Relaxed structures: YbTlSSe

In YbTlSSe, every Yb atom was replaced by Y, La, Eu or Lu. Each began in the structure of YbTlSSe, and the atoms and the lattice relaxed within its symmetry.

EuTlSSe (R3m), held on the lattice of YbTlSSe, spin-polarized, relaxed in PBE (VASP):
{"group": "R3m", "cell": {"a": 4.178, "c": 20.758}, "sites": [["Eu", "3a", 0, 0, 0.0046], ["S", "3a", 0, 0, 0.7378], ["Se", "3a", 0, 0, 0.2591], ["Tl", "3a", 0, 0, 0.4985]]}
